Relaxed structures: Sr2Pd2Ag

In Sr2Pd2Ag, one Pd atom in 12 was replaced by Zn, In or Pt. All runs used one cell of 30 atoms, in which the atoms and the lattice relaxed.

Sr2Pd2Ag (P4/mbm), relaxed in r2SCAN:
{"group": "P4/mbm", "cell": {"a": 7.624, "c": 4.249}, "sites": [["Ag", "2b", 0, 0, 0.5], ["Pd", "4h", 0.1283, 0.3717, 0.5], ["Sr", "4g", 0.1748, 0.6748, 0]]}

Sr2Pd2Ag (P4/mbm), relaxed in PBEsol:
{"group": "P4/mbm", "cell": {"a": 7.404, "c": 4.315}, "sites": [["Ag", "2b", 0, 0, 0.5], ["Pd", "4h", 0.1299, 0.3701, 0.5], ["Sr", "4g", 0.1749, 0.6749, 0]]}

Zn substituting for Pd in Sr2Pd2Ag (P4/mbm), 1 in 12, relaxed in r2SCAN:
{"group": "Amm2", "cell": {"a": 12.831, "b": 10.83, "c": 10.77}, "sites": [["Ag", "4d", 0, 0.2475, 0.7502], ["Ag", "8f", 0.3343, 0.2491, 0.7506], ["Pd", "2a", 0, 0, 0.1164], ["Pd", "4c", 0.332, 0, 0.8734], ["Pd", "4c", 0.3335, 0, 0.1293], ["Pd", "4d", 0, 0.1277, 0.5004], ["Pd", "8f", 0.3353, 0.127, 0.4965], ["Sr", "2b", 0.5, 0, 0.3239], ["Sr", "2b", 0.5, 0, 0.676], ["Sr", "4c", 0.1651, 0, 0.3232], ["Sr", "4c", 0.1706, 0, 0.6717], ["Sr", "4e", 0.5, 0.1746, 0.0006], ["Sr", "8f", 0.1713, 0.1793, 0.0038], ["Zn", "2a", 0, 0, 0.8827]]}

Zn substituting for Pd in Sr2Pd2Ag (P4/mbm), 1 in 12, relaxed in PBEsol:
{"group": "Amm2", "cell": {"a": 12.905, "b": 10.569, "c": 10.512}, "sites": [["Ag", "4d", 0, 0.2476, 0.7504], ["Ag", "8f", 0.3339, 0.2489, 0.7499], ["Pd", "2a", 0, 0, 0.1183], ["Pd", "4c", 0.3324, 0, 0.8722], ["Pd", "4c", 0.3334, 0, 0.1315], ["Pd", "4d", 0, 0.1292, 0.5016], ["Pd", "8f", 0.3351, 0.1285, 0.4965], ["Sr", "2b", 0.5, 0, 0.3243], ["Sr", "2b", 0.5, 0, 0.6756], ["Sr", "4c", 0.1639, 0, 0.3236], ["Sr", "4c", 0.1704, 0, 0.6717], ["Sr", "4e", 0.5, 0.1744, 0.0006], ["Sr", "8f", 0.1703, 0.1786, 0.0035], ["Zn", "2a", 0, 0, 0.8791]]}

In substituting for Pd in Sr2Pd2Ag (P4/mbm), 1 in 12, relaxed in r2SCAN:
{"group": "Amm2", "cell": {"a": 12.979, "b": 10.814, "c": 10.815}, "sites": [["Ag", "4d", 0, 0.248, 0.2487], ["Ag", "8f", 0.3364, 0.2486, 0.7508], ["In", "2a", 0, 0, 0.8756], ["Pd", "2a", 0, 0, 0.1248], ["Pd", "4c", 0.3337, 0, 0.1323], ["Pd", "4c", 0.3346, 0, 0.8764], ["Pd", "4d", 0, 0.1272, 0.504], ["Pd", "8f", 0.3379, 0.1267, 0.4903], ["Sr", "2b", 0.5, 0, 0.3218], ["Sr", "2b", 0.5, 0, 0.6763], ["Sr", "4c", 0.1652, 0, 0.3247], ["Sr", "4c", 0.1805, 0, 0.6687], ["Sr", "4e", 0.5, 0.1741, 0.0012], ["Sr", "8f", 0.1757, 0.1802, 0.0063]]}

In substituting for Pd in Sr2Pd2Ag (P4/mbm), 1 in 12, relaxed in PBEsol:
{"group": "Amm2", "cell": {"a": 13.01, "b": 10.574, "c": 10.564}, "sites": [["Ag", "4d", 0, 0.2468, 0.2493], ["Ag", "8f", 0.3361, 0.2478, 0.7492], ["In", "2a", 0, 0, 0.8724], ["Pd", "2a", 0, 0, 0.1262], ["Pd", "4c", 0.3336, 0, 0.1347], ["Pd", "4c", 0.3347, 0, 0.8756], ["Pd", "4d", 0, 0.1288, 0.5049], ["Pd", "8f", 0.3378, 0.1284, 0.4909], ["Sr", "2b", 0.5, 0, 0.3227], ["Sr", "2b", 0.5, 0, 0.6757], ["Sr", "4c", 0.1647, 0, 0.3252], ["Sr", "4c", 0.1807, 0, 0.6684], ["Sr", "4e", 0.5, 0.1738, 0.0013], ["Sr", "8f", 0.175, 0.1798, 0.006]]}

Pt substituting for Pd in Sr2Pd2Ag (P4/mbm), 1 in 12, relaxed in r2SCAN:
{"group": "Amm2", "cell": {"a": 12.744, "b": 10.762, "c": 10.791}, "sites": [["Ag", "4d", 0, 0.2496, 0.7493], ["Ag", "8f", 0.3332, 0.2498, 0.25], ["Pd", "2a", 0, 0, 0.1328], ["Pd", "4c", 0.3337, 0, 0.8706], ["Pd", "4c", 0.3339, 0, 0.127], ["Pd", "4d", 0, 0.1278, 0.4957], ["Pd", "8f", 0.3331, 0.1284, 0.5019], ["Pt", "2a", 0, 0, 0.8762], ["Sr", "2b", 0.5, 0, 0.3255], ["Sr", "2b", 0.5, 0, 0.6748], ["Sr", "4c", 0.164, 0, 0.6757], ["Sr", "4c", 0.1687, 0, 0.3253], ["Sr", "4e", 0.5, 0.175, 0.9996], ["Sr", "8f", 0.1656, 0.1739, 0.9991]]}

Pt substituting for Pd in Sr2Pd2Ag (P4/mbm), 1 in 12, relaxed in PBEsol:
{"group": "Amm2", "cell": {"a": 12.959, "b": 10.448, "c": 10.472}, "sites": [["Ag", "4d", 0, 0.2479, 0.7492], ["Ag", "8f", 0.3332, 0.2496, 0.2502], ["Pd", "2a", 0, 0, 0.1344], ["Pd", "4c", 0.3335, 0, 0.8691], ["Pd", "4c", 0.3337, 0, 0.1286], ["Pd", "4d", 0, 0.1295, 0.4963], ["Pd", "8f", 0.3332, 0.1301, 0.5013], ["Pt", "2a", 0, 0, 0.8746], ["Sr", "2b", 0.5, 0, 0.3251], ["Sr", "2b", 0.5, 0, 0.6749], ["Sr", "4c", 0.1644, 0, 0.6756], ["Sr", "4c", 0.1684, 0, 0.3252], ["Sr", "4e", 0.5, 0.175, 0.9996], ["Sr", "8f", 0.1656, 0.1742, 0.9994]]}
